Relaxed structures: In2GaAlN4

In In2GaAlN4, every Al atom was replaced by B, Sc, Y or Sb. Each began in the structure of In2GaAlN4, and the atoms and the lattice relaxed within its symmetry.

In2GaBN4 (Cm), unstable to distortion according to a learned potential, relaxed in PBE (VASP):
{"group": "Cm", "cell": {"a": 11.667, "b": 3.244, "c": 5.68, "beta": 115.54}, "sites": [["B", "2a", 0.2419, 0, 0.8851], ["Ga", "2a", 0.0194, 0.5, 0.8572], ["In", "2a", 0.2553, 0.5, 0.4358], ["In", "2a", 0.4827, 0.5, 0.3191], ["N", "2a", 0.0608, 0.5, 0.2154], ["N", "2a", 0.0884, 0, 0.7555], ["N", "2a", 0.2821, 0.5, 0.0657], ["N", "2a", 0.3193, 0, 0.7162]]}

In2GaScN4 (Cm), relaxed in PBE (VASP):
{"group": "Cm", "cell": {"a": 12.673, "b": 3.469, "c": 6.011, "beta": 117.91}, "sites": [["Ga", "2a", 0.0004, 0.5, 0.1658], ["In", "2a", 0.2562, 0.5, 0.0887], ["In", "2a", 0.4997, 0.5, 0.669], ["N", "2a", 0.0559, 0, 0.3719], ["N", "2a", 0.0609, 0.5, 0.9143], ["N", "2a", 0.3064, 0.5, 0.4832], ["N", "2a", 0.3224, 0, 0.9771], ["Sc", "2a", 0.2478, 0, 0.5802]]}

In2GaSbN4 (Cm), held on the lattice of In2GaAlN4, relaxed in PBE (VASP):
{"group": "Cm", "cell": {"a": 12.361, "b": 3.361, "c": 5.866, "beta": 117.69}, "sites": [["Ga", "2a", 0.004, 0.5, 0.8793], ["In", "2a", 0.2435, 0.5, 0.4127], ["In", "2a", 0.4838, 0.5, 0.3875], ["N", "2a", 0.0482, 0.5, 0.2447], ["N", "2a", 0.0684, 0, 0.8173], ["N", "2a", 0.2944, 0.5, 0.0984], ["N", "2a", 0.366, 0, 0.5416], ["Sb", "2a", 0.2417, 0, 0.8685]]}
